Relaxed structures: MgZnO2

A uniaxial stress strained MgZnO2 along [1-100]. Positive strain is tensile. The atoms and the rest of the lattice relaxed, so that the only stress is the imposed one.

MgZnO2 (P-6m2), -2% uniaxial strain along [1-100], relaxed in PBEsol (Quantum ESPRESSO):
{"group": "Amm2", "cell": {"a": 4.294, "b": 3.516, "c": 5.893}, "sites": [["Mg", "2a", 0, 0, 0.3312], ["O", "2a", 0, 0, 0.6698], ["O", "2b", 0.5, 0, 0.33], ["Zn", "2b", 0.5, 0, 0.669]]}

MgZnO2 (P-6m2), -1% uniaxial strain along [1-100], relaxed in PBEsol (Quantum ESPRESSO):
{"group": "Amm2", "cell": {"a": 4.288, "b": 3.493, "c": 5.953}, "sites": [["Mg", "2a", 0, 0, 0.3323], ["O", "2a", 0, 0, 0.6682], ["O", "2b", 0.5, 0, 0.3317], ["Zn", "2b", 0.5, 0, 0.6678]]}

MgZnO2 (P-6m2), +1% uniaxial strain along [1-100], relaxed in PBEsol (Quantum ESPRESSO):
{"group": "Amm2", "cell": {"a": 4.273, "b": 3.451, "c": 6.073}, "sites": [["Mg", "2a", 0, 0, 0.6657], ["O", "2a", 0, 0, 0.3348], ["O", "2b", 0.5, 0, 0.6651], ["Zn", "2b", 0.5, 0, 0.3344]]}

MgZnO2 (P-6m2), +2% uniaxial strain along [1-100], relaxed in PBEsol (Quantum ESPRESSO):
{"group": "Amm2", "cell": {"a": 4.264, "b": 3.431, "c": 6.133}, "sites": [["Mg", "2a", 0, 0, 0.6647], ["O", "2a", 0, 0, 0.3361], ["O", "2b", 0.5, 0, 0.6637], ["Zn", "2b", 0.5, 0, 0.3355]]}

MgZnO2 (P-6m2), +2% uniaxial strain along [1-100], relaxed in PBE (VASP):
{"group": "Amm2", "cell": {"a": 4.324, "b": 3.474, "c": 6.202}, "sites": [["Mg", "2a", 0, 0, 0.6649], ["O", "2a", 0, 0, 0.3359], ["O", "2b", 0.5, 0, 0.6638], ["Zn", "2b", 0.5, 0, 0.3354]]}

MgZnO2 (P-6m2), +2% uniaxial strain along [1-100], other dimensions held, relaxed in PBEsol (Quantum ESPRESSO):
{"group": "Amm2", "cell": {"a": 4.281, "b": 3.472, "c": 6.133}, "sites": [["Mg", "2a", 0, 0, 0.6655], ["O", "2a", 0, 0, 0.3351], ["O", "2b", 0.5, 0, 0.6648], ["Zn", "2b", 0.5, 0, 0.3347]]}
